Tetragonal Cu2BiMnSe4 from first principles

Cu2BiMnSe4 was derived from Cu2InMnSe4 (I-42m) by replacing In by Bi.

We optimised the atoms and lattice with plane-wave PBEsol in GPAW, keeping the symmetry. For comparison we relaxed it with the machine-learned potential MACE-MPA-0 and r2SCAN (VASP).

Computing times, on virtual CPUs of a shared Intel Xeon server
Method | k-points | One run
PBEsol (GPAW) | 9×9×9 | 3.5 min on 8 CPUs
MS-PBEl (VASP) | 9×9×9 | not given
r2SCAN (VASP) | 9×9×9 | not given
HSE06 (VASP) | 5×5×5 | not given
MACE-MPA-0 | n/a | under 1 s on 1 CPU
PBEsol+DMFT (w2dynamics) | 6×6×6 | not given
One run is the wall time to compute the 8-atom cell from scratch, at fixed geometry with those k-points, plus any analysis of its bands, orbitals and charges, which differs between methods. DMFT's k-points and times are for primitive cells, which can have fewer atoms, and one run covers its bands and all the iterations of its loop.

The formation energy's elemental references include antiferromagnetic fcc Mn. The density of states is a broadened average over interpolated bands, and can be 20% or more from the value at the Fermi level itself. The spins were started parallel, and another order may lie lower.

The crystal is tetragonal (I-42m). Its primitive cell in POSCAR format:
Cu2BiMnSe4
1.0
-2.8885 2.8885 5.6931
2.8885 -2.8885 5.6931
2.8885 2.8885 -5.6931
Mn Cu Se Bi
1 2 4 1
Direct
0 0 0
0.25 0.75 0.5
0.75 0.25 0.5
0.9202 0.3624 0
0.6376 0.6376 0.5577
0.3624 0.9202 0
0.0798 0.0798 0.4423
0.5 0.5 0

At 0 K, MACE-MPA-0 finds no imaginary vibration in a supercell of 64 atoms.

Property | PBEsol | MACE-MPA-0 | r2SCAN
Formation energy (eV/atom) | −0.188 | −0.284 | −0.401
Spin moment per atom (μB) | 0.50 | n/a | 0.50
Volume per atom (Å³) | 23.75 | 25.47 | 24.73
Bulk modulus (GPa) | n/a | 44 | n/a
Density of states at E_F (states/eV per atom) | 0.36 | n/a | 0.34

It has no band gap in PBEsol, and the states at the Fermi level are mainly Se p and Cu d. Dynamical mean-field theory (PBEsol+DMFT in w2dynamics; U = 6 eV and J = 0.76 eV on Mn d; a static U of 3 eV on Se p) describes the paramagnet at 600 K. Such results depend on U and J, and some true Mott insulators stay metals. The paramagnet is a metal whose carriers scatter off the localised d electrons of Mn, so no mass enhancement is given. It has unscreened d moments of up to 4.2 μB.